Orthorhombic Sc2CoPt3Ag2 from first principles

Sc2CoPt3Ag2 was built from ScPt2Ag (P4/mmm) by replacing 25% of the Pt by Co in an ordered pattern. The last r2SCAN run on this cell left a stress of 1.9 GPa, so it isn't at rest in the electronic state that this run found.

The DFT code relaxed the cell in r2SCAN, with the DFT code's soft PAW datasets, plane waves to 500 eV, Gaussian smearing of 0.1 eV. A copy was also relaxed with PBEsol and the machine-learned potential PET-OMat-S.

Computing times, on virtual CPUs of a shared AMD EPYC server
Method | k-points | One run
r2SCAN | 9×9×9 | 2.1 min on 2 CPUs
PBEsol | 9×9×9 | 2.2 min on 1 CPU
r2SCAN+rVV10 | 9×9×9 | 85 s on 2 CPUs
PET-OMat-S | n/a | under 1 s on 1 CPU
PBEsol+DMFT (w2dynamics) | 8×8×8 | not given
One run is the wall time to compute the 8-atom cell from scratch, at fixed geometry with those k-points, plus any analysis of its bands, orbitals and charges, which differs between methods. DMFT's k-points and times are for primitive cells, which can have fewer atoms, and one run covers its bands and all the iterations of its loop.

r2SCAN tends to overstate a metal's moments. Bulk Sc2CoPt3Ag2 was computed with parallel spins. At its relaxed geometry under PBEsol, the lower of two antiparallel starts ends within 15 meV per magnetic atom, so the true order is left open. That test may not hold for r2SCAN, which finds much larger moments.

The crystal is orthorhombic (Fmmm). Its primitive cell in JSON:
{"lattice_angstrom": [[4.053, 0.0, 3.8528], [0.0, 4.075, 3.8528], [0.0, -4.075, 3.8528]], "species": ["Sc", "Sc", "Ag", "Ag", "Co", "Pt", "Pt", "Pt"], "fractional": [[0.0, 0.0, 0.0], [0.0, 0.5, 0.5], [0.5, 0.0, 0.5], [0.5, 0.5, 0.0], [0.0, 0.5, 0.0], [0.0, 0.0, 0.5], [0.5, 0.0, 0.0], [0.5, 0.5, 0.5]]}

Property | r2SCAN | PBEsol | PET-OMat-S
Formation energy (eV/atom) | −0.630 | −0.615 | −0.601
Spin moment per atom (μB) | 0.13 | 0.07 | n/a
Volume per atom (Å³) | 15.91 | 15.44 | 16.14
Bulk modulus (GPa) | n/a | 173 | 146

It has no band gap in r2SCAN. Dynamical mean-field theory (PBEsol+DMFT in w2dynamics; U = 7.3 eV and J = 0.88 eV on Co d) describes the paramagnet at 600 K. Such results depend on U and J. The paramagnet is a Fermi liquid. It has a mass enhancement of 2.0 and unscreened d moments of up to 0.8 μB.

At 0 K, r2SCAN finds no imaginary vibration at the zone centre.